Relaxed structures: B6P2AsSb3

One point defect at a time was put into B6P2AsSb3: B vacancy (next to 3 As and 1 Sb); Sb vacancy (site 1 of 3); B-on-Sb antisite (site 2 of 3). The perfect cell has 48 atoms. Its lattice was held, and the atoms relaxed.

B6P2AsSb3 (P3m1), relaxed in r2SCAN:
{"group": "P3m1", "cell": {"a": 3.502, "c": 17.171}, "sites": [["As", "1b", "1/3", "2/3", 0.786], ["B", "1a", 0, 0, 0.006], ["B", "1a", 0, 0, 0.4846], ["B", "1b", "1/3", "2/3", 0.1861], ["B", "1b", "1/3", "2/3", 0.6663], ["B", "1c", "2/3", "1/3", 0.3352], ["B", "1c", "2/3", "1/3", 0.8249], ["P", "1b", "1/3", "2/3", 0.2987], ["P", "1c", "2/3", "1/3", 0.4494], ["Sb", "1a", 0, 0, 0.137], ["Sb", "1a", 0, 0, 0.6179], ["Sb", "1c", "2/3", "1/3", 0.9578]]}

B6P2AsSb3 (P3m1), relaxed in PBEsol:
{"group": "P3m1", "cell": {"a": 3.484, "c": 17.101}, "sites": [["As", "1b", "1/3", "2/3", 0.7861], ["B", "1a", 0, 0, 0.0062], ["B", "1a", 0, 0, 0.4842], ["B", "1b", "1/3", "2/3", 0.1865], ["B", "1b", "1/3", "2/3", 0.6664], ["B", "1c", "2/3", "1/3", 0.3351], ["B", "1c", "2/3", "1/3", 0.8248], ["P", "1b", "1/3", "2/3", 0.2992], ["P", "1c", "2/3", "1/3", 0.4496], ["Sb", "1a", 0, 0, 0.137], ["Sb", "1a", 0, 0, 0.6175], ["Sb", "1c", "2/3", "1/3", 0.9575]]}

A neutral B vacancy (next to 3 As and 1 Sb) in B6P2AsSb3 (P3m1), 48-atom cell, spin-polarized, relaxed in r2SCAN:
{"group": "P3m1", "cell": {"a": 7.003, "c": 17.171}, "sites": [["As", "1b", "1/3", "2/3", 0.7866], ["As", "3d", 0.3421, 0.171, 0.7862], ["B", "1a", 0, 0, 0.3354], ["B", "1b", "1/3", "2/3", 0.1861], ["B", "1b", "1/3", "2/3", 0.6674], ["B", "1c", "2/3", "1/3", 0.0061], ["B", "1c", "2/3", "1/3", 0.4836], ["B", "3d", 0.0006, 0.5003, 0.3352], ["B", "3d", 0.165, 0.3301, 0.0057], ["B", "3d", 0.1666, 0.3332, 0.485], ["B", "3d", 0.333, 0.1665, 0.1861], ["B", "3d", 0.3352, 0.1676, 0.6682], ["B", "3d", 0.5006, 0.0013, 0.8252], ["P", "1a", 0, 0, 0.4498], ["P", "1b", "1/3", "2/3", 0.2986], ["P", "3d", 0, 0.5, 0.4494], ["P", "3d", 0.3331, 0.1666, 0.2988], ["Sb", "1a", 0, 0, 0.9511], ["Sb", "1c", "2/3", "1/3", 0.1367], ["Sb", "1c", "2/3", "1/3", 0.6165], ["Sb", "3d", 0.0006, 0.5003, 0.9577], ["Sb", "3d", 0.1665, 0.3331, 0.1362], ["Sb", "3d", 0.1668, 0.3336, 0.6187]]}

A neutral B vacancy (next to 3 As and 1 Sb) in B6P2AsSb3 (P3m1), 48-atom cell, spin-polarized, relaxed in PBEsol (doubtful):
{"group": "P3m1", "cell": {"a": 6.968, "c": 17.101}, "sites": [["As", "1b", "1/3", "2/3", 0.787], ["As", "3d", 0.3379, 0.1689, 0.7875], ["B", "1a", 0, 0, 0.3353], ["B", "1b", "1/3", "2/3", 0.1856], ["B", "1b", "1/3", "2/3", 0.6677], ["B", "1c", "2/3", "1/3", 0.0064], ["B", "1c", "2/3", "1/3", 0.4836], ["B", "3d", 0.0006, 0.5003, 0.3349], ["B", "3d", 0.164, 0.328, 0.0052], ["B", "3d", 0.1667, 0.3334, 0.4846], ["B", "3d", 0.3328, 0.1664, 0.1864], ["B", "3d", 0.334, 0.167, 0.6689], ["B", "3d", 0.5009, 0.0019, 0.8251], ["P", "1a", 0, 0, 0.4501], ["P", "1b", "1/3", "2/3", 0.2985], ["P", "3d", 0, 0.5, 0.4496], ["P", "3d", 0.3331, 0.1665, 0.2992], ["Sb", "1a", 0, 0, 0.9478], ["Sb", "1c", "2/3", "1/3", 0.1367], ["Sb", "1c", "2/3", "1/3", 0.6173], ["Sb", "3d", 0.0006, 0.5003, 0.9575], ["Sb", "3d", 0.1662, 0.3324, 0.1357], ["Sb", "3d", 0.1668, 0.3336, 0.6185]]}

A neutral Sb vacancy (site 1 of 3) in B6P2AsSb3 (P3m1), 48-atom cell, spin-polarized, relaxed in r2SCAN:
{"group": "P3m1", "cell": {"a": 7.003, "c": 17.171}, "sites": [["As", "1c", "2/3", "1/3", 0.7853], ["As", "3d", 0.1665, 0.333, 0.7861], ["B", "1a", 0, 0, 0.4847], ["B", "1a", 0, 0, 0.9984], ["B", "1b", "1/3", "2/3", 0.3398], ["B", "1b", "1/3", "2/3", 0.8244], ["B", "1c", "2/3", "1/3", 0.1862], ["B", "1c", "2/3", "1/3", 0.6663], ["B", "3d", 0.1666, 0.3332, 0.6664], ["B", "3d", 0.1826, 0.3651, 0.1894], ["B", "3d", 0.3342, 0.1671, 0.3352], ["B", "3d", 0.335, 0.1675, 0.8242], ["B", "3d", 0.5002, 0.0004, 0.0042], ["B", "3d", 0.5004, 0.0009, 0.4857], ["P", "1b", "1/3", "2/3", 0.4531], ["P", "1c", "2/3", "1/3", 0.2985], ["P", "3d", 0.1673, 0.3347, 0.2996], ["P", "3d", 0.3335, 0.1668, 0.4498], ["Sb", "1a", 0, 0, 0.6181], ["Sb", "1b", "1/3", "2/3", 0.9571], ["Sb", "3d", 0.3326, 0.1663, 0.9573], ["Sb", "3d", 0.5003, 0.0006, 0.6185], ["Sb", "3d", 0.5028, 0.0057, 0.134]]}

A neutral Sb vacancy (site 1 of 3) in B6P2AsSb3 (P3m1), 48-atom cell, spin-polarized, relaxed in PBEsol:
{"group": "P3m1", "cell": {"a": 6.968, "c": 17.101}, "sites": [["As", "1c", "2/3", "1/3", 0.7864], ["As", "3d", 0.1666, 0.3331, 0.7867], ["B", "1a", 0, 0, 0.0016], ["B", "1a", 0, 0, 0.4843], ["B", "1b", "1/3", "2/3", 0.3361], ["B", "1b", "1/3", "2/3", 0.8249], ["B", "1c", "2/3", "1/3", 0.1863], ["B", "1c", "2/3", "1/3", 0.6666], ["B", "3d", 0.0001, 0.5001, 0.0055], ["B", "3d", 0.1666, 0.3331, 0.6667], ["B", "3d", 0.1717, 0.3435, 0.1871], ["B", "3d", 0.3335, 0.1668, 0.335], ["B", "3d", 0.3339, 0.1669, 0.8249], ["B", "3d", 0.5002, 0.0004, 0.4847], ["P", "1b", "1/3", "2/3", 0.451], ["P", "1c", "2/3", "1/3", 0.2988], ["P", "3d", 0.1653, 0.3307, 0.2985], ["P", "3d", 0.3334, 0.1667, 0.4497], ["Sb", "1a", 0, 0, 0.6178], ["Sb", "1b", "1/3", "2/3", 0.9575], ["Sb", "3d", 0.3325, 0.1663, 0.9586], ["Sb", "3d", 0.5001, 0.0001, 0.618], ["Sb", "3d", 0.5018, 0.0037, 0.1352]]}

A neutral B-on-Sb antisite (site 2 of 3) in B6P2AsSb3 (P3m1), 48-atom cell, relaxed in r2SCAN:
{"group": "P3m1", "cell": {"a": 7.003, "c": 17.171}, "sites": [["As", "1c", "2/3", "1/3", 0.7852], ["As", "3d", 0.1627, 0.3255, 0.7794], ["B", "1a", 0, 0, 0.0064], ["B", "1a", 0, 0, 0.5052], ["B", "1a", 0, 0, 0.6148], ["B", "1b", "1/3", "2/3", 0.3374], ["B", "1b", "1/3", "2/3", 0.8157], ["B", "1c", "2/3", "1/3", 0.1887], ["B", "1c", "2/3", "1/3", 0.6663], ["B", "3d", 0.0015, 0.5008, 0.0053], ["B", "3d", 0.1396, 0.2791, 0.6572], ["B", "3d", 0.1666, 0.3331, 0.1881], ["B", "3d", 0.3303, 0.1652, 0.3394], ["B", "3d", 0.3312, 0.1656, 0.823], ["B", "3d", 0.5019, 0.0039, 0.4857], ["P", "1b", "1/3", "2/3", 0.4517], ["P", "1c", "2/3", "1/3", 0.3027], ["P", "3d", 0.1663, 0.3325, 0.3014], ["P", "3d", 0.3296, 0.1648, 0.455], ["Sb", "1a", 0, 0, 0.1373], ["Sb", "1b", "1/3", "2/3", 0.9525], ["Sb", "3d", 0.0005, 0.5002, 0.137], ["Sb", "3d", 0.0031, 0.5016, 0.6176], ["Sb", "3d", 0.3328, 0.1664, 0.9561]]}

A neutral B-on-Sb antisite (site 2 of 3) in B6P2AsSb3 (P3m1), 48-atom cell, relaxed in PBEsol:
{"group": "P3m1", "cell": {"a": 6.968, "c": 17.101}, "sites": [["As", "1c", "2/3", "1/3", 0.7853], ["As", "3d", 0.1627, 0.3254, 0.7791], ["B", "1a", 0, 0, 0.0065], ["B", "1a", 0, 0, 0.5048], ["B", "1a", 0, 0, 0.6144], ["B", "1b", "1/3", "2/3", 0.3373], ["B", "1b", "1/3", "2/3", 0.8151], ["B", "1c", "2/3", "1/3", 0.1891], ["B", "1c", "2/3", "1/3", 0.6662], ["B", "3d", 0.0018, 0.5009, 0.0054], ["B", "3d", 0.1387, 0.2775, 0.6569], ["B", "3d", 0.1666, 0.3332, 0.1885], ["B", "3d", 0.3304, 0.1652, 0.3395], ["B", "3d", 0.3312, 0.1656, 0.8228], ["B", "3d", 0.5017, 0.0033, 0.4855], ["P", "1b", "1/3", "2/3", 0.452], ["P", "1c", "2/3", "1/3", 0.3034], ["P", "3d", 0.1663, 0.3326, 0.302], ["P", "3d", 0.3288, 0.1644, 0.4555], ["Sb", "1a", 0, 0, 0.1374], ["Sb", "1b", "1/3", "2/3", 0.9518], ["Sb", "3d", 0.0005, 0.5002, 0.137], ["Sb", "3d", 0.0039, 0.502, 0.6176], ["Sb", "3d", 0.3327, 0.1664, 0.9558]]}
